Relaxed structures: Be12Ti

One point defect at a time was put into Be12Ti: Be vacancy (10-fold site); Be vacancy (12-fold site); Ti-on-Be antisite (12-fold site). The perfect cell has 26 atoms. Its lattice was held, and the atoms relaxed.

Be12Ti (C2/m), relaxed in r2SCAN (VASP):
{"group": "C2/m", "cell": {"a": 8.42, "b": 7.324, "c": 4.153, "beta": 119.55}, "sites": [["Be", "4e", 0.25, 0.25, 0], ["Be", "4f", 0.25, 0.25, 0.5], ["Be", "4g", 0, 0.3512, 0], ["Be", "4h", 0, 0.217, 0.5], ["Be", "4i", 0.1487, 0.5, 0.6488], ["Be", "4i", 0.2169, 0, 0.7167], ["Ti", "2a", 0, 0, 0]]}

Be12Ti (started in C2/m), relaxed in PBEsol (VASP) (doubtful: it relaxed to a cell whose proportions differ from the given one's by over 8%):
{"group": "I4/mmm", "cell": {"a": 7.296, "c": 4.139}, "sites": [["Be", "8f", 0.25, 0.25, 0.25], ["Be", "8i", 0, 0.3509, 0], ["Be", "8j", 0, 0.2167, 0.5], ["Ti", "2a", 0, 0, 0]]}

A neutral Be vacancy (10-fold site) in Be12Ti (C2/m), 26-atom cell, relaxed in r2SCAN (VASP):
25
Lattice="-3.6621 3.6621 2.0763 3.6621 3.6621 2.0763 3.6621 3.6621 -6.2289" pbc="T T T"
Be 3.66 5.24 -4.178
Ti 7.266 7.275 -4.164
Be 2.065 3.653 -4.13
Be 1.831 5.493 -3.114
Be 5.493 5.493 -3.114
Be 5.457 9.164 -3.107
Be 1.115 3.675 -2.058
Be 0.002 5.746 -2.051
Be 1.597 7.333 -2.098
Be 3.643 8.405 -2.11
Be 3.681 6.243 -2.043
Be -1.813 5.501 -0.999
Be 1.868 5.484 -1.045
Be -0.037 2.583 0.025
Be 2.091 3.643 -0.043
Be 0.037 4.741 -0.025
Ti 0.058 7.373 0.011
Be 3.694 5.256 0.056
Be 2.607 7.327 0.069
Be 1.813 1.823 0.999
Be 1.831 5.493 1.038
Be 1.055 3.659 2.007
Be -0.032 5.73 2.02
Be -1.115 3.649 2.058
Be 1.571 7.344 2.119

A neutral Be vacancy (10-fold site) in Be12Ti (C2/m), 26-atom cell, relaxed in PBEsol (VASP) (doubtful: it relaxed to a cell whose proportions differ from the given one's by over 8%):
25
Lattice="-3.6478 3.6478 2.0696 3.6478 3.6478 2.0696 3.6478 3.6478 -6.2089" pbc="T T T"
Be 3.645 5.216 -4.165
Ti 7.236 7.245 -4.152
Be 2.059 3.639 -4.117
Be 1.824 5.472 -3.104
Be 5.472 5.472 -3.104
Be 5.435 9.129 -3.097
Be 1.589 7.304 -2.092
Be 3.628 8.374 -2.105
Be 1.114 3.658 -2.048
Be 0.003 5.728 -2.044
Be 3.667 6.217 -2.034
Be -1.804 5.48 -0.995
Be 1.861 5.463 -1.042
Be -0.036 2.571 0.023
Be 2.085 3.629 -0.042
Be 0.036 4.725 -0.023
Ti 0.06 7.346 0.013
Be 3.681 5.236 0.057
Be 2.596 7.298 0.072
Be 1.804 1.815 0.995
Be 1.824 5.472 1.035
Be -1.114 3.638 2.048
Be 1.052 3.645 1.997
Be -0.033 5.708 2.012
Be 1.563 7.314 2.112

A neutral Be vacancy (12-fold site) in Be12Ti (C2/m), 26-atom cell, relaxed in r2SCAN (VASP):
25
Lattice="-3.6621 3.6621 2.0763 3.6621 3.6621 2.0763 3.6621 3.6621 -6.2289" pbc="T T T"
Be 2.068 3.67 -4.169
Be 3.662 5.218 -4.16
Be 2.559 7.279 -4.177
Be 4.765 7.279 -4.177
Be 1.844 1.86 -3.095
Be 1.82 5.492 -3.128
Be 1.08 3.676 -2.061
Be 0 5.77 -2.071
Be 3.662 6.222 -2.109
Be 1.594 7.332 -2.092
Be 3.662 8.37 -1.972
Be 1.842 9.154 -1.052
Be 1.818 5.522 -1.019
Be 0 4.729 -0.073
Be 0 2.567 0.028
Be 2.03 3.697 0.013
Be 3.662 5.234 0.004
Ti 0 7.323 0.045
Be 2.582 7.338 0.015
Be -1.794 5.515 1.048
Be 1.794 5.515 1.048
Ti 3.662 3.663 2.029
Be 1.632 7.36 2.09
Be -1.79 5.48 3.097
Be 1.79 5.48 3.097

A neutral Be vacancy (12-fold site) in Be12Ti (C2/m), 26-atom cell, relaxed in PBEsol (VASP) (doubtful: it relaxed to a cell whose proportions differ from the given one's by over 8%):
25
Lattice="-3.6478 3.6478 2.0696 3.6478 3.6478 2.0696 3.6478 3.6478 -6.2089" pbc="T T T"
Be 2.058 3.656 -4.155
Be 3.648 5.192 -4.147
Be 1.836 1.854 -3.085
Be 1.812 5.471 -3.118
Be 1.078 3.663 -2.053
Be 0 5.751 -2.064
Be 3.648 6.194 -2.104
Be 1.59 7.304 -2.086
Ti 3.648 3.648 -2.023
Be 3.648 8.338 -1.963
Be 1.811 5.501 -1.016
Be 1.835 9.119 -1.048
Be 0 4.71 -0.07
Be 0 2.554 0.03
Be 2.029 3.683 0.012
Be 3.648 5.215 0.005
Be 2.57 7.311 0.017
Be -1.786 5.492 1.044
Be 1.786 5.492 1.044
Be -1.1 3.603 2.041
Be 1.1 3.603 2.041
Ti 3.648 3.65 2.022
Be 1.619 7.331 2.082
Be -1.778 5.458 3.088
Be 1.778 5.458 3.088

A neutral Ti-on-Be antisite (12-fold site) in Be12Ti (C2/m), 26-atom cell, relaxed in r2SCAN (VASP):
26
Lattice="-3.6621 3.6621 2.0763 3.6621 3.6621 2.0763 3.6621 3.6621 -6.2289" pbc="T T T"
Ti 3.662 3.664 -6.178
Be 1.818 5.524 -5.165
Be 5.506 5.524 -5.165
Be 2.071 3.656 -4.145
Be 3.662 5.229 -4.055
Be 2.572 7.246 -3.894
Be 4.752 7.246 -3.894
Be 1.834 5.497 -3.088
Be 5.49 5.497 -3.088
Be 1.075 3.725 -2.316
Ti 3.662 3.722 -2.258
Be 3.662 8.386 -2.157
Be 0 5.72 -2.143
Be 1.591 7.318 -2.068
Be 3.662 6.226 -2.007
Be 1.168 2.074 -0.917
Be -1.759 5.512 -0.938
Be 1.759 5.512 -0.938
Be 0 4.335 -0.662
Be 3.662 4.839 -0.219
Be 2.587 7.387 -0.24
Be -1.919 3.756 0.171
Be 1.919 3.756 0.171
Be 0 2.886 0.681
Be 2.495 5.737 1.16
Ti 0 5.523 1.445

A neutral Ti-on-Be antisite (12-fold site) in Be12Ti (C2/m), 26-atom cell, relaxed in PBEsol (VASP):
26
Lattice="-3.6478 3.6478 2.0696 3.6478 3.6478 2.0696 3.6478 3.6478 -6.2089" pbc="T T T"
Ti 3.648 3.648 -6.158
Be 1.809 5.503 -5.149
Be 5.487 5.503 -5.149
Be 2.064 3.642 -4.13
Be 3.648 5.205 -4.044
Be 2.559 7.224 -3.886
Be 4.737 7.224 -3.886
Be 1.827 5.477 -3.078
Be 5.469 5.477 -3.078
Be 1.073 3.712 -2.304
Ti 3.648 3.704 -2.25
Be 3.648 8.355 -2.152
Be 0 5.7 -2.137
Be 1.583 7.29 -2.06
Be 3.648 6.199 -1.998
Be 1.166 2.056 -0.912
Be -1.753 5.493 -0.933
Be 1.753 5.493 -0.933
Be 0 4.325 -0.658
Be 3.648 4.81 -0.217
Be 2.574 7.36 -0.234
Be -1.911 3.739 0.168
Be 1.911 3.739 0.168
Be 0 2.874 0.677
Be 2.482 5.704 1.157
Ti 0 5.511 1.437
